Computed properties of ZnTaNbSb3 (I212121)

ZnTaNbSb3 was modelled from CuNb2Sb3 (P-4m2) by replacing 50% of the Nb by Ta in an ordered pattern, then replacing Cu by Zn.

r2SCAN: meta-GGA DFT (VASP), gave the structure
PBEsol: plane-wave DFT (VASP), relaxed for itself
PET-OMat-S: machine-learned potential, relaxed for itself

Computing times, on virtual CPUs of a shared Intel Xeon server
Method | k-points | One run
r2SCAN (VASP) | 6×6×6 | 2.6 min on 16 CPUs
PBEsol (VASP) | 6×6×6 | 2 min on 4 CPUs
PET-OMat-S | n/a | under 1 s on 1 CPU
One run is the wall time to compute the 12-atom cell from scratch, at fixed geometry with those k-points, plus any analysis of its bands, orbitals and charges, which differs between methods.

The density of states is a broadened average over interpolated bands, and can be 20% or more from the value at the Fermi level itself.

data_ZnTaNbSb3
_symmetry_space_group_name_H-M 'I212121'
_symmetry_Int_Tables_number 24
_cell_length_a 5.362
_cell_length_b 5.363
_cell_length_c 16.833
_cell_angle_alpha 90
_cell_angle_beta 90
_cell_angle_gamma 90
loop_
_atom_site_label
_atom_site_fract_x
_atom_site_fract_y
_atom_site_fract_z
Zn1 0.7491 0 0.25
Ta1 0 0.25 0.8792
Nb1 0 0.25 0.379
Sb1 0.2496 0 0.25
Sb2 0 0.25 0.0564
Sb3 0 0.25 0.556

Method | Formation energy (eV/atom) | Volume per atom (Å³) | Bulk modulus (GPa) | Density of states within 0.4 eV of E_F (states/eV per atom)
r2SCAN | −0.203 | 20.17 | n/a | 0.37
PBEsol | −0.215 | 19.69 | n/a | 0.39
PET-OMat-S | −0.154 | 20.49 | 115 | n/a

It has no band gap in r2SCAN, and the states at the Fermi level are mainly Nb d and Ta d.

At 0 K, PET-OMat-S finds no imaginary vibration in a supercell of 48 atoms.